Relaxed structures: BiSbO4

In BiSbO4, every Bi atom was replaced by Cr or In. Each began in the structure of BiSbO4, and the atoms and the lattice relaxed within its symmetry.

BiSbO4 (Cmmm), relaxed in SG4 (VASP):
{"group": "Cmmm", "cell": {"a": 7.143, "b": 7.347, "c": 3.267}, "sites": [["Bi", "2a", 0, 0, 0], ["O", "4h", 0.2262, 0, 0.5], ["O", "4i", 0, 0.3257, 0], ["Sb", "2c", 0, 0.5, 0.5]]}

BiSbO4 (Cmmm), relaxed in LDA (SIESTA):
{"group": "Cmmm", "cell": {"a": 7.116, "b": 7.331, "c": 3.322}, "sites": [["Bi", "2a", 0, 0, 0], ["O", "4h", 0.223, 0, 0.5], ["O", "4i", 0, 0.3247, 0], ["Sb", "2c", 0, 0.5, 0.5]]}

CrSbO4 (Cmmm), spin-polarized, relaxed in PBEsol (VASP):
{"group": "Cmmm", "cell": {"a": 6.388, "b": 6.535, "c": 3.098}, "sites": [["Cr", "2a", 0, 0, 0], ["O", "4h", 0.1907, 0, 0.5], ["O", "4i", 0, 0.3023, 0], ["Sb", "2c", 0, 0.5, 0.5]]}

CrSbO4 (Cmmm), spin-polarized, relaxed in SCAN (VASP):
{"group": "Cmmm", "cell": {"a": 6.388, "b": 6.549, "c": 3.084}, "sites": [["Cr", "2a", 0, 0, 0], ["O", "4h", 0.1944, 0, 0.5], ["O", "4i", 0, 0.3046, 0], ["Sb", "2c", 0, 0.5, 0.5]]}

CrSbO4 (Cmmm), spin-polarized, relaxed in LDA (SIESTA):
{"group": "Cmmm", "cell": {"a": 6.364, "b": 6.481, "c": 3.118}, "sites": [["Cr", "2a", 0, 0, 0], ["O", "4h", 0.1848, 0, 0.5], ["O", "4i", 0, 0.2981, 0], ["Sb", "2c", 0, 0.5, 0.5]]}

InSbO4 (Cmmm), relaxed in r2SCAN (VASP):
{"group": "Cmmm", "cell": {"a": 6.667, "b": 6.969, "c": 3.188}, "sites": [["In", "2a", 0, 0, 0], ["O", "4h", 0.2084, 0, 0.5], ["O", "4i", 0, 0.3176, 0], ["Sb", "2c", 0, 0.5, 0.5]]}

InSbO4 (Cmmm), relaxed in PBEsol (VASP):
{"group": "Cmmm", "cell": {"a": 6.673, "b": 6.979, "c": 3.2}, "sites": [["In", "2a", 0, 0, 0], ["O", "4h", 0.2068, 0, 0.5], ["O", "4i", 0, 0.317, 0], ["Sb", "2c", 0, 0.5, 0.5]]}

InSbO4 (Cmmm), relaxed in SG4 (VASP):
{"group": "Cmmm", "cell": {"a": 6.673, "b": 6.987, "c": 3.195}, "sites": [["In", "2a", 0, 0, 0], ["O", "4h", 0.207, 0, 0.5], ["O", "4i", 0, 0.3173, 0], ["Sb", "2c", 0, 0.5, 0.5]]}

InSbO4 (Cmmm), relaxed in LDA (SIESTA):
{"group": "Cmmm", "cell": {"a": 6.632, "b": 6.933, "c": 3.236}, "sites": [["In", "2a", 0, 0, 0], ["O", "4h", 0.2035, 0, 0.5], ["O", "4i", 0, 0.3151, 0], ["Sb", "2c", 0, 0.5, 0.5]]}

InSbO4 (Cmmm), held on the lattice of BiSbO4, relaxed in r2SCAN (VASP):
{"group": "Cmmm", "cell": {"a": 7.138, "b": 7.343, "c": 3.267}, "sites": [["In", "2a", 0, 0, 0], ["O", "4h", 0.2099, 0, 0.5], ["O", "4i", 0, 0.3241, 0], ["Sb", "2c", 0, 0.5, 0.5]]}

InSbO4 (Cmmm), held on the lattice of BiSbO4, relaxed in PBEsol (VASP):
{"group": "Cmmm", "cell": {"a": 7.14, "b": 7.341, "c": 3.274}, "sites": [["In", "2a", 0, 0, 0], ["O", "4h", 0.2082, 0, 0.5], ["O", "4i", 0, 0.3232, 0], ["Sb", "2c", 0, 0.5, 0.5]]}

InSbO4 (Cmmm), held on the lattice of BiSbO4, relaxed in LDA (SIESTA):
{"group": "Cmmm", "cell": {"a": 7.115, "b": 7.329, "c": 3.323}, "sites": [["In", "2a", 0, 0, 0], ["O", "4h", 0.2037, 0, 0.5], ["O", "4i", 0, 0.321, 0], ["Sb", "2c", 0, 0.5, 0.5]]}
